Relaxed structures: AgGa3Al

Films of AgGa3Al with (10-10) faces were cut to different thicknesses. Each has the bulk's composition, and bare surfaces. Indices refer to the conventional cell of the ordered crystal (P63mc). The in-plane lattice was held at the bulk's, and all atoms relaxed.

The (10-10) surface of AgGa3Al (P63mc), 5.1 Å film, relaxed in PBEsol:
20
Lattice="2.9638 0 0 0 22.1048 0 0 0 17.2688" pbc="T T F"
Ga 1.482 8.763 5.704
Ag 0 10.853 6.297
Ga 0 6.726 6.559
Al 1.482 4.506 7.027
Ga 0 2.26 7.132
Ga 0 13.172 7.356
Al 1.482 15.323 7.855
Ga 0 17.673 8.059
Ag 0 0.043 8.479
Ga 0 8.844 8.511
Ag 1.482 11.095 8.789
Ga 1.482 19.897 8.758
Ga 1.482 6.621 9.21
Al 0 4.271 9.413
Ga 1.482 2.12 9.913
Ga 1.482 13.312 10.137
Al 0 15.559 10.242
Ga 1.482 17.778 10.71
Ag 1.482 21.905 10.972
Ga 0 19.816 11.565

The (10-10) surface of AgGa3Al (P63mc), 7.7 Å film, relaxed in PBEsol:
30
Lattice="2.9638 0 0 0 22.1048 0 0 0 19.8301" pbc="T T F"
Ga 0 17.639 6.366
Ga 0 2.021 6.5
Ag 0 10.943 6.899
Ga 1.482 8.708 7.013
Ga 1.482 19.827 7.315
Al 1.482 4.297 7.354
Al 1.482 15.649 7.618
Ga 0 6.578 7.823
Ag 0 21.95 8.067
Ga 0 13.32 8.212
Ga 1.482 2.185 9.065
Ga 1.482 17.849 9.165
Ag 1.482 11.062 9.279
Ga 0 8.829 9.629
Al 0 4.546 9.785
Al 0 15.598 10.045
Ga 0 19.881 10.201
Ag 1.482 0.01 10.552
Ga 1.482 6.796 10.665
Ga 1.482 13.238 10.765
Ga 0 2.268 11.618
Ag 0 10.897 11.763
Ga 0 17.63 12.008
Al 1.482 4.596 12.212
Ga 1.482 8.775 12.515
Al 1.482 15.349 12.476
Ga 1.482 19.76 12.817
Ag 0 21.996 12.931
Ga 0 13.073 13.331
Ga 0 6.586 13.464

The (10-10) surface of AgGa3Al (P63mc), 10.2 Å film, relaxed in PBEsol:
40
Lattice="2.9638 0 0 0 22.1048 0 0 0 22.3915" pbc="T T F"
Ga 0 2.075 6.607
Ag 0 10.91 6.631
Ga 0 17.694 6.617
Ga 1.482 8.71 6.935
Al 1.482 15.534 7.341
Al 1.482 4.276 7.501
Ga 1.482 19.821 7.587
Ga 0 6.568 7.784
Ga 0 13.348 7.762
Ag 0 21.981 8.297
Ag 1.482 11.289 9.002
Ga 1.482 2.064 9.134
Ga 1.482 17.675 9.25
Ga 0 8.947 9.484
Al 0 15.454 9.855
Al 0 4.385 9.978
Ga 0 19.864 10.285
Ga 1.482 6.665 10.438
Ga 1.482 13.297 10.716
Ag 1.482 22.083 10.916
Ag 0 11.031 11.475
Ga 0 2.244 11.675
Ga 0 17.718 11.953
Ga 1.482 8.812 12.106
Al 1.482 15.437 12.414
Al 1.482 4.402 12.536
Ga 1.482 19.999 12.907
Ga 0 6.623 13.141
Ga 0 13.117 13.258
Ag 0 0.236 13.389
Ag 1.482 10.929 14.094
Ga 1.482 2.296 14.63
Ga 1.482 17.62 14.607
Ga 0 8.769 14.804
Al 0 15.328 14.89
Al 0 4.481 15.05
Ga 0 19.762 15.456
Ga 1.482 6.641 15.775
Ga 1.482 13.128 15.784
Ag 1.482 21.962 15.76
